Computed properties of AgAuNiBi (P3m1)

AgAuNiBi was modelled from AgAuNiSn (P3m1; itself made from Ag3Sn by substitution) by replacing Sn by Bi.

Our DFT code relaxed the cell in PBEsol, with our DFT code's soft PAW datasets, plane waves to 420 eV, Gaussian smearing of 0.1 eV. A copy was also relaxed with the hybrid HSE06 (our DFT code) and the hybrid HISS+SOC (our DFT code).

Computing times, on virtual CPUs of a shared AMD EPYC server
Method | k-points | One run
PBEsol (our DFT code) | 13×13×4 | 30 s on 1 CPU
HSE06 (our DFT code) | 11×11×3 | 39 s on 4 CPUs
HISS+SOC (our DFT code) | 11×11×3 | 1.8 min on 12 CPUs
RPA@r2SCAN (VASP) | n/a | not given
PBEsol+DMFT (w2dynamics) | 18×18×6 | not given
One run is the wall time to compute the 4-atom cell from scratch, at fixed geometry with those k-points, plus any analysis of its bands, orbitals and charges, which differs between methods. The RPA's time for a cell covers about twenty starts of its program, on the primitive cell and several k-meshes, which count as one run. DMFT's k-points and times are for primitive cells, which can have fewer atoms, and one run covers its bands and all the iterations of its loop.

A machine-learned potential finds that this structure, once disturbed, distorts and gains at least 170 meV per atom. PBEsol: This metal's shear constants change too much with the k-mesh or smearing to give. The properties listed below are for a state with no moment on Ni. HSE06 tends to make a metal's bands too wide and its moments too large, so a GGA is often nearer to measurement. HISS+SOC tends to make a metal's bands too wide and its moments too large, so a GGA is often nearer to measurement. HISS is a doubly range-separated hybrid on PBE, with exact exchange only at middle range. The density of states is a broadened average over interpolated bands, and can be 20% or more from the value at the Fermi level itself.

data_AgAuNiBi
_symmetry_space_group_name_H-M 'P3m1'
_symmetry_Int_Tables_number 156
_cell_length_a 3.213
_cell_length_b 3.213
_cell_length_c 8.354
_cell_angle_alpha 90
_cell_angle_beta 90
_cell_angle_gamma 120
loop_
_atom_site_label
_atom_site_fract_x
_atom_site_fract_y
_atom_site_fract_z
Ni1 0 0 0.7422
Ag1 0.3333 0.6667 0.5214
Bi1 0.3333 0.6667 0.9656
Au1 0 0 0.2709

Formation energy (eV/atom): PBEsol gives 0.315, HSE06 gives 0.299
Volume per atom (Å³): PBEsol gives 18.67, HSE06 gives 19.46, HISS+SOC gives 19.31
Density of states at E_F (states/eV per atom): PBEsol gives 0.44, HSE06 gives 0.37, HISS+SOC gives 0.32
Highest phonon at Γ (cm⁻¹): PBEsol gives 212, HSE06 gives 207

It has no band gap in PBEsol. It has none in HSE06 or HISS+SOC either. r2SCAN in the program GPAW has no result, as its relaxation didn't settle in 14 steps. r2SCAN-L in the program VASP has no result, as it relaxes the crystal to another structure. Dynamical mean-field theory (PBEsol+DMFT in w2dynamics; U = 8.5 eV and J = 0.93 eV on Ni d) describes the paramagnet at 600 K. Such results depend on U and J. The paramagnet is a Fermi liquid. It has a mass enhancement of 1.3 and no large unscreened d moment.

At 0 K, the machine-learned potential PET-OMat-S finds almost no stiffness against one strain. In PBEsol it is unstable against its elements. The RPA's numerical error is about 5 meV per atom in a crystal with a clear gap and 15 in one without, or at times three times that, so it doesn't resolve smaller differences. Its formation energies count from magnetic elements whose own energies can be 0.1 to 0.2 eV per atom off. In RPA@r2SCAN (VASP), at the PBEsol geometry and so with some strain energy, this crystal's formation energy from the elements is 0.329 eV/atom.